Relaxed structures: MgCd4Te5

A uniaxial stress strained MgCd4Te5 along [1-100]. Positive strain is tensile. Indices refer to the conventional cell of the ordered crystal (R3m). On the cubic axes of the simpler crystal in which Mg and Cd aren't told apart, [1-100] is of the type <211>. The atoms and the rest of the lattice relaxed, so that the only stress is the imposed one.

MgCd4Te5 (R3m), relaxed in SG4 (VASP):
{"group": "R3m", "cell": {"a": 4.586, "c": 56.054}, "sites": [["Cd", "3a", 0, 0, 0.1997], ["Cd", "3a", 0, 0, 0.3991], ["Cd", "3a", 0, 0, 0.6], ["Cd", "3a", 0, 0, 0.7994], ["Mg", "3a", 0, 0, 0.9999], ["Te", "3a", 0, 0, 0.1496], ["Te", "3a", 0, 0, 0.3488], ["Te", "3a", 0, 0, 0.5498], ["Te", "3a", 0, 0, 0.7493], ["Te", "3a", 0, 0, 0.9502]]}

MgCd4Te5 (R3m), relaxed in r2SCAN+rVV10 (our DFT code):
{"group": "R3m", "cell": {"a": 4.6, "c": 56.253}, "sites": [["Cd", "3a", 0, 0, 0.2006], ["Cd", "3a", 0, 0, 0.4], ["Cd", "3a", 0, 0, 0.601], ["Cd", "3a", 0, 0, 0.8003], ["Mg", "3a", 0, 0, 0.0001], ["Te", "3a", 0, 0, 0.0496], ["Te", "3a", 0, 0, 0.2508], ["Te", "3a", 0, 0, 0.4501], ["Te", "3a", 0, 0, 0.6513], ["Te", "3a", 0, 0, 0.8504]]}

MgCd4Te5 (R3m), relaxed in LDA (CP2K):
{"group": "R3m", "cell": {"a": 4.56, "c": 55.741}, "sites": [["Cd", "3a", 0, 0, 0.1996], ["Cd", "3a", 0, 0, 0.3993], ["Cd", "3a", 0, 0, 0.5997], ["Cd", "3a", 0, 0, 0.7995], ["Mg", "3a", 0, 0, 0.9999], ["Te", "3a", 0, 0, 0.1495], ["Te", "3a", 0, 0, 0.3491], ["Te", "3a", 0, 0, 0.5497], ["Te", "3a", 0, 0, 0.7494], ["Te", "3a", 0, 0, 0.95]]}

MgCd4Te5 (R3m), +0.75% uniaxial strain along [1-100], relaxed in HSE06 (our DFT code):
{"group": "Cm", "cell": {"a": 8.078, "b": 4.614, "c": 19.043, "beta": 98.38}, "sites": [["Cd", "2a", 0.1006, 0.5, 0.8032], ["Cd", "2a", 0.2001, 0, 0.6018], ["Cd", "2a", 0.2997, 0.5, 0.4006], ["Cd", "2a", 0.3993, 0, 0.1996], ["Mg", "2a", 0.4996, 0.5, 0.0003], ["Te", "2a", 0.0501, 0, 0.1489], ["Te", "2a", 0.1519, 0.5, 0.9542], ["Te", "2a", 0.2514, 0, 0.7526], ["Te", "2a", 0.351, 0.5, 0.5514], ["Te", "2a", 0.4506, 0, 0.3503]]}

MgCd4Te5 (R3m), +0.75% uniaxial strain along [1-100], relaxed in PBEsol (our DFT code):
{"group": "Cm", "cell": {"a": 8.0, "b": 4.569, "c": 18.849, "beta": 98.39}, "sites": [["Cd", "2a", 0.1003, 0.5, 0.8024], ["Cd", "2a", 0.2, 0, 0.6014], ["Cd", "2a", 0.2998, 0.5, 0.4007], ["Cd", "2a", 0.3996, 0, 0.2003], ["Mg", "2a", 0.4996, 0.5, 0.0003], ["Te", "2a", 0.0505, 0, 0.1499], ["Te", "2a", 0.1516, 0.5, 0.9533], ["Te", "2a", 0.2512, 0, 0.7522], ["Te", "2a", 0.351, 0.5, 0.5515], ["Te", "2a", 0.4508, 0, 0.3509]]}

MgCd4Te5 (R3m), +0.75% uniaxial strain along [1-100], relaxed in r2SCAN (our DFT code):
{"group": "Cm", "cell": {"a": 8.073, "b": 4.611, "c": 19.03, "beta": 98.39}, "sites": [["Cd", "2a", 0.1006, 0.5, 0.8031], ["Cd", "2a", 0.2001, 0, 0.6017], ["Cd", "2a", 0.2997, 0.5, 0.4006], ["Cd", "2a", 0.3994, 0, 0.1997], ["Mg", "2a", 0.4996, 0.5, 0.0001], ["Te", "2a", 0.0501, 0, 0.1489], ["Te", "2a", 0.1519, 0.5, 0.9542], ["Te", "2a", 0.2514, 0, 0.7526], ["Te", "2a", 0.351, 0.5, 0.5515], ["Te", "2a", 0.4506, 0, 0.3504]]}

MgCd4Te5 (R3m), +0.75% uniaxial strain along [1-100], relaxed in SG4 (VASP):
{"group": "Cm", "cell": {"a": 8.003, "b": 4.571, "c": 18.853, "beta": 98.4}, "sites": [["Cd", "2a", 0.1006, 0.5, 0.8027], ["Cd", "2a", 0.2003, 0, 0.6016], ["Cd", "2a", 0.2997, 0.5, 0.4006], ["Cd", "2a", 0.3991, 0, 0.1999], ["Mg", "2a", 0.4995, 0.5, 0.0002], ["Te", "2a", 0.0501, 0, 0.1496], ["Te", "2a", 0.1517, 0.5, 0.9537], ["Te", "2a", 0.2515, 0, 0.7524], ["Te", "2a", 0.3513, 0.5, 0.5515], ["Te", "2a", 0.4507, 0, 0.3506]]}

MgCd4Te5 (R3m), +0.75% uniaxial strain along [1-100], relaxed in r2SCAN+rVV10 (our DFT code):
{"group": "Cm", "cell": {"a": 8.027, "b": 4.584, "c": 18.921, "beta": 98.41}, "sites": [["Cd", "2a", 0.1005, 0.5, 0.803], ["Cd", "2a", 0.2, 0, 0.6016], ["Cd", "2a", 0.2997, 0.5, 0.4006], ["Cd", "2a", 0.3994, 0, 0.1999], ["Mg", "2a", 0.4996, 0.5, 0.0001], ["Te", "2a", 0.0502, 0, 0.1491], ["Te", "2a", 0.1519, 0.5, 0.9541], ["Te", "2a", 0.2513, 0, 0.7524], ["Te", "2a", 0.351, 0.5, 0.5515], ["Te", "2a", 0.4507, 0, 0.3505]]}

MgCd4Te5 (R3m), +0.75% uniaxial strain along [1-100], relaxed in LDA (CP2K):
{"group": "Cm", "cell": {"a": 7.956, "b": 4.545, "c": 18.748, "beta": 98.35}, "sites": [["Cd", "2a", 0.1005, 0.5, 0.8018], ["Cd", "2a", 0.2018, 0, 0.6014], ["Cd", "2a", 0.3018, 0.5, 0.4009], ["Cd", "2a", 0.4005, 0, 0.2007], ["Mg", "2a", 0.4943, 0.5, 0.0003], ["Te", "2a", 0.0512, 0, 0.1504], ["Te", "2a", 0.1467, 0.5, 0.9528], ["Te", "2a", 0.2516, 0, 0.752], ["Te", "2a", 0.3529, 0.5, 0.5516], ["Te", "2a", 0.4528, 0, 0.3512]]}

MgCd4Te5 (R3m), +1.5% uniaxial strain along [1-100], relaxed in HSE06 (our DFT code):
{"group": "Cm", "cell": {"a": 8.138, "b": 4.6, "c": 19.025, "beta": 98.68}, "sites": [["Cd", "2a", 0.1001, 0.5, 0.803], ["Cd", "2a", 0.1996, 0, 0.6016], ["Cd", "2a", 0.2992, 0.5, 0.4004], ["Cd", "2a", 0.3988, 0, 0.1994], ["Mg", "2a", 0.4992, 0.5, 0.0001], ["Te", "2a", 0.0506, 0, 0.149], ["Te", "2a", 0.1524, 0.5, 0.9544], ["Te", "2a", 0.2519, 0, 0.7528], ["Te", "2a", 0.3515, 0.5, 0.5516], ["Te", "2a", 0.4511, 0, 0.3505]]}

MgCd4Te5 (R3m), +1.5% uniaxial strain along [1-100], relaxed in PBEsol (our DFT code):
{"group": "Cm", "cell": {"a": 8.06, "b": 4.555, "c": 18.829, "beta": 98.71}, "sites": [["Cd", "2a", 0.0998, 0.5, 0.8022], ["Cd", "2a", 0.1994, 0, 0.6013], ["Cd", "2a", 0.2992, 0.5, 0.4006], ["Cd", "2a", 0.399, 0, 0.2001], ["Mg", "2a", 0.499, 0.5, 0.0001], ["Te", "2a", 0.051, 0, 0.1501], ["Te", "2a", 0.1521, 0.5, 0.9535], ["Te", "2a", 0.2518, 0, 0.7523], ["Te", "2a", 0.3515, 0.5, 0.5516], ["Te", "2a", 0.4514, 0, 0.351]]}

MgCd4Te5 (R3m), +1.5% uniaxial strain along [1-100], relaxed in r2SCAN (our DFT code):
{"group": "Cm", "cell": {"a": 8.134, "b": 4.596, "c": 19.012, "beta": 98.71}, "sites": [["Cd", "2a", 0.1001, 0.5, 0.803], ["Cd", "2a", 0.1995, 0, 0.6015], ["Cd", "2a", 0.2992, 0.5, 0.4004], ["Cd", "2a", 0.3988, 0, 0.1996], ["Mg", "2a", 0.4991, 0.5, 0], ["Te", "2a", 0.0506, 0, 0.1491], ["Te", "2a", 0.1524, 0.5, 0.9544], ["Te", "2a", 0.2519, 0, 0.7527], ["Te", "2a", 0.3515, 0.5, 0.5516], ["Te", "2a", 0.4512, 0, 0.3506]]}

MgCd4Te5 (R3m), +1.5% uniaxial strain along [1-100], relaxed in SG4 (VASP):
{"group": "Cm", "cell": {"a": 8.063, "b": 4.555, "c": 18.833, "beta": 98.72}, "sites": [["Cd", "2a", 0.0999, 0.5, 0.8025], ["Cd", "2a", 0.1998, 0, 0.6014], ["Cd", "2a", 0.2992, 0.5, 0.4005], ["Cd", "2a", 0.3985, 0, 0.1997], ["Mg", "2a", 0.4989, 0.5, 0.0001], ["Te", "2a", 0.0506, 0, 0.1497], ["Te", "2a", 0.1522, 0.5, 0.9539], ["Te", "2a", 0.252, 0, 0.7526], ["Te", "2a", 0.3519, 0.5, 0.5517], ["Te", "2a", 0.4513, 0, 0.3508]]}

MgCd4Te5 (R3m), +1.5% uniaxial strain along [1-100], relaxed in r2SCAN+rVV10 (our DFT code):
{"group": "Cm", "cell": {"a": 8.087, "b": 4.569, "c": 18.902, "beta": 98.75}, "sites": [["Cd", "2a", 0.1, 0.5, 0.8028], ["Cd", "2a", 0.1994, 0, 0.6014], ["Cd", "2a", 0.2991, 0.5, 0.4005], ["Cd", "2a", 0.3988, 0, 0.1997], ["Mg", "2a", 0.4991, 0.5, 0], ["Te", "2a", 0.0507, 0, 0.1493], ["Te", "2a", 0.1525, 0.5, 0.9543], ["Te", "2a", 0.2519, 0, 0.7526], ["Te", "2a", 0.3516, 0.5, 0.5516], ["Te", "2a", 0.4513, 0, 0.3507]]}

MgCd4Te5 (R3m), +2.25% uniaxial strain along [1-100], relaxed in HSE06 (our DFT code):
{"group": "Cm", "cell": {"a": 8.199, "b": 4.586, "c": 19.005, "beta": 98.98}, "sites": [["Cd", "2a", 0.0997, 0.5, 0.8029], ["Cd", "2a", 0.1991, 0, 0.6014], ["Cd", "2a", 0.2987, 0.5, 0.4002], ["Cd", "2a", 0.3983, 0, 0.1993], ["Mg", "2a", 0.4987, 0.5, 0], ["Te", "2a", 0.051, 0, 0.1492], ["Te", "2a", 0.1528, 0.5, 0.9546], ["Te", "2a", 0.2524, 0, 0.7529], ["Te", "2a", 0.352, 0.5, 0.5517], ["Te", "2a", 0.4516, 0, 0.3506]]}

MgCd4Te5 (R3m), +2.25% uniaxial strain along [1-100], relaxed in PBEsol (our DFT code):
{"group": "Cm", "cell": {"a": 8.119, "b": 4.54, "c": 18.809, "beta": 99.03}, "sites": [["Cd", "2a", 0.0993, 0.5, 0.8021], ["Cd", "2a", 0.1989, 0, 0.6011], ["Cd", "2a", 0.2987, 0.5, 0.4004], ["Cd", "2a", 0.3986, 0, 0.1999], ["Mg", "2a", 0.4985, 0.5, 0], ["Te", "2a", 0.0515, 0, 0.1502], ["Te", "2a", 0.1526, 0.5, 0.9537], ["Te", "2a", 0.2523, 0, 0.7525], ["Te", "2a", 0.352, 0.5, 0.5518], ["Te", "2a", 0.4519, 0, 0.3512]]}

MgCd4Te5 (R3m), +2.25% uniaxial strain along [1-100], relaxed in r2SCAN (our DFT code):
{"group": "Cm", "cell": {"a": 8.194, "b": 4.582, "c": 18.993, "beta": 99.03}, "sites": [["Cd", "2a", 0.0996, 0.5, 0.8028], ["Cd", "2a", 0.199, 0, 0.6014], ["Cd", "2a", 0.2986, 0.5, 0.4003], ["Cd", "2a", 0.3983, 0, 0.1994], ["Mg", "2a", 0.4987, 0.5, 0.9999], ["Te", "2a", 0.0511, 0, 0.1492], ["Te", "2a", 0.1529, 0.5, 0.9546], ["Te", "2a", 0.2524, 0, 0.7529], ["Te", "2a", 0.352, 0.5, 0.5518], ["Te", "2a", 0.4517, 0, 0.3507]]}

MgCd4Te5 (R3m), +2.25% uniaxial strain along [1-100], relaxed in SG4 (VASP):
{"group": "Cm", "cell": {"a": 8.123, "b": 4.541, "c": 18.811, "beta": 99.04}, "sites": [["Cd", "2a", 0.0993, 0.5, 0.8024], ["Cd", "2a", 0.1992, 0, 0.6013], ["Cd", "2a", 0.2987, 0.5, 0.4003], ["Cd", "2a", 0.3981, 0, 0.1995], ["Mg", "2a", 0.4983, 0.5, 0.9999], ["Te", "2a", 0.0512, 0, 0.1499], ["Te", "2a", 0.1527, 0.5, 0.9541], ["Te", "2a", 0.2525, 0, 0.7527], ["Te", "2a", 0.3524, 0.5, 0.5518], ["Te", "2a", 0.4519, 0, 0.3509]]}

MgCd4Te5 (R3m), +2.25% uniaxial strain along [1-100], relaxed in r2SCAN+rVV10 (our DFT code):
{"group": "Cm", "cell": {"a": 8.147, "b": 4.554, "c": 18.882, "beta": 99.07}, "sites": [["Cd", "2a", 0.0994, 0.5, 0.8027], ["Cd", "2a", 0.1989, 0, 0.6013], ["Cd", "2a", 0.2986, 0.5, 0.4003], ["Cd", "2a", 0.3982, 0, 0.1996], ["Mg", "2a", 0.4986, 0.5, 0.9998], ["Te", "2a", 0.0512, 0, 0.1494], ["Te", "2a", 0.153, 0.5, 0.9545], ["Te", "2a", 0.2525, 0, 0.7527], ["Te", "2a", 0.3521, 0.5, 0.5518], ["Te", "2a", 0.4518, 0, 0.3509]]}

MgCd4Te5 (R3m), +2.25% uniaxial strain along [1-100], relaxed in LDA (CP2K):
{"group": "Cm", "cell": {"a": 8.075, "b": 4.517, "c": 18.707, "beta": 98.96}, "sites": [["Cd", "2a", 0.0995, 0.5, 0.8015], ["Cd", "2a", 0.201, 0, 0.601], ["Cd", "2a", 0.301, 0.5, 0.4006], ["Cd", "2a", 0.3997, 0, 0.2003], ["Mg", "2a", 0.4925, 0.5, 0.0001], ["Te", "2a", 0.0525, 0, 0.1507], ["Te", "2a", 0.147, 0.5, 0.9531], ["Te", "2a", 0.2528, 0, 0.7523], ["Te", "2a", 0.3542, 0.5, 0.5519], ["Te", "2a", 0.4541, 0, 0.3515]]}

MgCd4Te5 (R3m), +2.25% uniaxial strain along [1-100], other dimensions held, relaxed in HSE06 (our DFT code):
{"group": "Cm", "cell": {"a": 8.198, "b": 4.629, "c": 19.069, "beta": 98.24}, "sites": [["Cd", "2a", 0.0996, 0.5, 0.8028], ["Cd", "2a", 0.1991, 0, 0.6014], ["Cd", "2a", 0.2988, 0.5, 0.4003], ["Cd", "2a", 0.3986, 0, 0.1994], ["Mg", "2a", 0.4988, 0.5, 0.0001], ["Te", "2a", 0.0512, 0, 0.1493], ["Te", "2a", 0.1526, 0.5, 0.9544], ["Te", "2a", 0.2522, 0, 0.7528], ["Te", "2a", 0.3518, 0.5, 0.5517], ["Te", "2a", 0.4515, 0, 0.3506]]}

MgCd4Te5 (R3m), +2.25% uniaxial strain along [1-100], other dimensions held, relaxed in PBEsol (our DFT code):
{"group": "Cm", "cell": {"a": 8.119, "b": 4.584, "c": 18.875, "beta": 98.24}, "sites": [["Cd", "2a", 0.0992, 0.5, 0.802], ["Cd", "2a", 0.1989, 0, 0.6011], ["Cd", "2a", 0.2988, 0.5, 0.4005], ["Cd", "2a", 0.399, 0, 0.2001], ["Mg", "2a", 0.4985, 0.5, 0.0001], ["Te", "2a", 0.0519, 0, 0.1503], ["Te", "2a", 0.1522, 0.5, 0.9535], ["Te", "2a", 0.252, 0, 0.7524], ["Te", "2a", 0.3519, 0.5, 0.5518], ["Te", "2a", 0.4518, 0, 0.3512]]}

MgCd4Te5 (R3m), +2.25% uniaxial strain along [1-100], other dimensions held, relaxed in r2SCAN (our DFT code):
{"group": "Cm", "cell": {"a": 8.194, "b": 4.627, "c": 19.058, "beta": 98.24}, "sites": [["Cd", "2a", 0.0995, 0.5, 0.8028], ["Cd", "2a", 0.1991, 0, 0.6014], ["Cd", "2a", 0.2987, 0.5, 0.4003], ["Cd", "2a", 0.3986, 0, 0.1995], ["Mg", "2a", 0.4988, 0.5, 0], ["Te", "2a", 0.0512, 0, 0.1493], ["Te", "2a", 0.1527, 0.5, 0.9544], ["Te", "2a", 0.2522, 0, 0.7527], ["Te", "2a", 0.3519, 0.5, 0.5517], ["Te", "2a", 0.4516, 0, 0.3507]]}

MgCd4Te5 (R3m), +2.25% uniaxial strain along [1-100], other dimensions held, relaxed in SG4 (VASP):
{"group": "Cm", "cell": {"a": 8.122, "b": 4.586, "c": 18.88, "beta": 98.24}, "sites": [["Cd", "2a", 0.099, 0.5, 0.8023], ["Cd", "2a", 0.1992, 0, 0.6013], ["Cd", "2a", 0.299, 0.5, 0.4004], ["Cd", "2a", 0.3987, 0, 0.1997], ["Mg", "2a", 0.4984, 0.5, 0.0001], ["Te", "2a", 0.0517, 0, 0.15], ["Te", "2a", 0.1523, 0.5, 0.9539], ["Te", "2a", 0.2519, 0, 0.7526], ["Te", "2a", 0.3521, 0.5, 0.5518], ["Te", "2a", 0.452, 0, 0.351]]}

MgCd4Te5 (R3m), +2.25% uniaxial strain along [1-100], other dimensions held, relaxed in r2SCAN+rVV10 (our DFT code):
{"group": "Cm", "cell": {"a": 8.146, "b": 4.6, "c": 18.947, "beta": 98.24}, "sites": [["Cd", "2a", 0.0994, 0.5, 0.8026], ["Cd", "2a", 0.1989, 0, 0.6013], ["Cd", "2a", 0.2987, 0.5, 0.4004], ["Cd", "2a", 0.3985, 0, 0.1997], ["Mg", "2a", 0.4988, 0.5, 0], ["Te", "2a", 0.0513, 0, 0.1495], ["Te", "2a", 0.1528, 0.5, 0.9543], ["Te", "2a", 0.2522, 0, 0.7526], ["Te", "2a", 0.352, 0.5, 0.5517], ["Te", "2a", 0.4517, 0, 0.3509]]}

MgCd4Te5 (R3m), +2.25% uniaxial strain along [1-100], other dimensions held, relaxed in LDA (CP2K):
{"group": "Cm", "cell": {"a": 8.075, "b": 4.559, "c": 18.784, "beta": 98.24}, "sites": [["Cd", "2a", 0.0994, 0.5, 0.8014], ["Cd", "2a", 0.2012, 0, 0.601], ["Cd", "2a", 0.3014, 0.5, 0.4007], ["Cd", "2a", 0.4004, 0, 0.2005], ["Mg", "2a", 0.492, 0.5, 0.0002], ["Te", "2a", 0.0528, 0, 0.1508], ["Te", "2a", 0.1462, 0.5, 0.9528], ["Te", "2a", 0.2524, 0, 0.7521], ["Te", "2a", 0.3542, 0.5, 0.5518], ["Te", "2a", 0.4543, 0, 0.3515]]}
